Hexagonal Na3Al3Ga2N6 from first principles

Na3Al3Ga2N6 was built from Na3In3Ga2N6 (P-6; itself made from Sr3GaN3 by substitution) by replacing In by Al.

We optimised the atoms and lattice with plane-wave r2SCAN in VASP, keeping the symmetry. For comparison we relaxed it with PBEsol (VASP) and the machine-learned potential SevenNet-l3i5.

Computing times, on virtual CPUs of a shared Intel Xeon server
Method | k-points | One run
r2SCAN (VASP) | 6×6×7 | 3.4 min on 2 CPUs
PBEsol (VASP) | 6×6×7 | 2.8 min on 1 CPU
revTPSS (VASP) | 6×6×7 | 7.5 min on 1 CPU
SevenNet-l3i5 | n/a | under 1 s on 1 CPU
One run is the wall time to compute the 14-atom cell from scratch, at fixed geometry with those k-points, plus any analysis of its bands, orbitals and charges, which differs between methods.

A machine-learned potential finds that this structure, once disturbed, distorts and gains at least 413 meV per atom. The density of states is a broadened average over interpolated bands, and can be 20% or more from the value at the Fermi level itself.

data_Na3Al3Ga2N6
_symmetry_space_group_name_H-M 'P-6'
_symmetry_Int_Tables_number 174
_cell_length_a 6.805
_cell_length_b 6.805
_cell_length_c 4.236
_cell_angle_alpha 90
_cell_angle_beta 90
_cell_angle_gamma 120
loop_
_atom_site_label
_atom_site_fract_x
_atom_site_fract_y
_atom_site_fract_z
N1 0.2221 0.33 0.5
N2 0.4195 0.0422 0
Na1 0.2483 0.2968 0
Ga1 0.6667 0.3333 0
Ga2 0 0 0.5
Al1 0.0391 0.4646 0.5

Method | Formation energy (eV/atom) | Volume per atom (Å³) | Density of states within 0.4 eV of E_F (states/eV per atom)
r2SCAN | −0.267 | 12.14 | 0.21
PBEsol | −0.188 | 12.18 | 0.24
SevenNet-l3i5 | −0.186 | 12.47 | n/a

It has no band gap in r2SCAN, and the states at the Fermi level are mainly N p. Local-orbital LDA in the program SIESTA disagrees on the formation energy, giving −0.557 eV/atom.

At 0 K, SevenNet-l3i5 finds it unstable, with imaginary vibration at the zone centre (down to 297i cm⁻¹).